Crystal record: WMo3C4 (Pmm2)

The starting structure is that of MoC (P-6m2), with 1/4 of the Mo replaced by W in one ordered arrangement.

How was it computed?
We optimised the atoms and lattice with plane-wave r2SCAN in VASP, keeping the symmetry. For comparison we relaxed it with the machine-learned potential SevenNet-0.

Computing times, on virtual CPUs of a shared server
Method | k-points | One run
r2SCAN (VASP) | 13×7×8 | not given
r2SCAN (GPAW) | 13×7×8 | 3.5 min on 8 CPUs
rSCAN (VASP) | 13×7×8 | not given
SevenNet-0 | n/a | under 1 s on 1 CPU
One run is the wall time to compute the 8-atom cell from scratch, at fixed geometry with those k-points, plus any analysis of its bands, orbitals and charges, which differs between methods.

The density of states is a broadened average over interpolated bands, and can be 20% or more from the value at the Fermi level itself. The formation energy's elemental references include diamond-cubic C. The k-mesh alone can make changes of about 3% in the density of states, so its trend here is hardly resolved.

Where are the atoms?
The crystal is orthorhombic (Pmm2). Its primitive cell in extended XYZ format, in Å:
8
Lattice="2.8257 0 0 0 5.831 0 0 0 5.0495" pbc="T T T"
C 1.413 4.38 3.362
C 1.413 1.451 3.362
C 1.413 2.916 0.841
C 1.413 0 0.85
Mo 0 4.372 0.001
Mo 0 1.459 0.001
Mo 0 2.916 2.521
W 0 0 2.525

What is known of its stability?
At 0 K, SevenNet-0 finds no imaginary vibration in a supercell of 32 atoms.

What does the calculation predict?
Formation energy (eV/atom): r2SCAN gives −0.214, SevenNet-0 gives −0.088
Volume per atom (Å³): r2SCAN gives 10.40, SevenNet-0 gives 10.53
Bulk modulus (GPa): SevenNet-0 gives 361
Density of states at E_F (states/eV per atom): r2SCAN gives 0.19

It has no band gap in r2SCAN, and the states at the Fermi level are mainly Mo d.